Relaxed structures: HgCdSSe

In HgCdSSe, every Hg atom was replaced by Mg or Pb. Each began in the structure of HgCdSSe, and the atoms and the lattice relaxed within its symmetry.

PbCdSSe (Pmm2), unstable to distortion according to a learned potential, relaxed in PBEsol (VASP):
{"group": "Pmm2", "cell": {"a": 4.307, "b": 4.525, "c": 6.423}, "sites": [["Cd", "1b", 0, 0.5, 0.7586], ["Pb", "1c", 0.5, 0, 0.2334], ["S", "1d", 0.5, 0.5, 0.9694], ["Se", "1a", 0, 0, 0.5385]]}

PbCdSSe (Pmm2), held on the lattice of HgCdSSe, relaxed in PBEsol (VASP):
{"group": "Pmm2", "cell": {"a": 4.235, "b": 4.241, "c": 5.98}, "sites": [["Cd", "1b", 0, 0.5, 0.7649], ["Pb", "1c", 0.5, 0, 0.2359], ["S", "1d", 0.5, 0.5, 0.9625], ["Se", "1a", 0, 0, 0.5366]]}
